Computed properties of Ca2AgCuAs2 (P-6m2)

Ca2AgCuAs2 was built from Ca2AgAuAs2 (P-6m2) by replacing Au by Cu.

VASP relaxed the cell in r2SCAN, with PBE PAW potentials (Ca_sv, Cu, As, Ag), a 500 eV cutoff, Gaussian smearing of 0.1 eV. That geometry also served for the hybrid HSE06 (VASP). A copy was also relaxed with PBEsol (Quantum ESPRESSO) and the machine-learned potential MACE-MPA-0.

Computing times, on virtual CPUs of a shared Intel Xeon server
Method | k-points | One run
r2SCAN (VASP) | 10×10×5 | not given
r2SCAN (GPAW) | 10×10×5 | 2.3 min on 8 CPUs
PBEsol (Quantum ESPRESSO) | 10×10×5 | not given
r2SCAN-L (VASP) | 10×10×5 | not given
HSE06 (VASP) | 10×10×6 | not given
MACE-MPA-0 | n/a | under 1 s on 1 CPU
One run is the wall time to compute the 6-atom cell from scratch, at fixed geometry with those k-points, plus any analysis of its bands, orbitals and charges, which differs between methods. HSE06 (VASP) takes its exact exchange from every second k-point along each axis.

Hexagonal, P-6m2 (No. 187), with a = 4.326 Å, c = 7.868 Å
Ca 2g (0, 0, 0.253)
As 1d (1/3, 2/3, 1/2), 1e (2/3, 1/3, 0)
Ag 1c (1/3, 2/3, 0)
Cu 1f (2/3, 1/3, 1/2)

Method | Band gap (eV) | Formation energy (eV/atom) | Volume per atom (Å³) | Bulk modulus (GPa)
r2SCAN | 0.23 | −0.878 | 21.25 | n/a
HSE06 | 0.62 | n/a | n/a | n/a
PBEsol | 0.00 | −0.762 | 20.56 | n/a
MACE-MPA-0 | n/a | −0.743 | 21.66 | 56

The r2SCAN gap is so narrow that the bands may be crossed or inverted.

At 0 K, MACE-MPA-0 finds no imaginary vibration in a supercell of 24 atoms.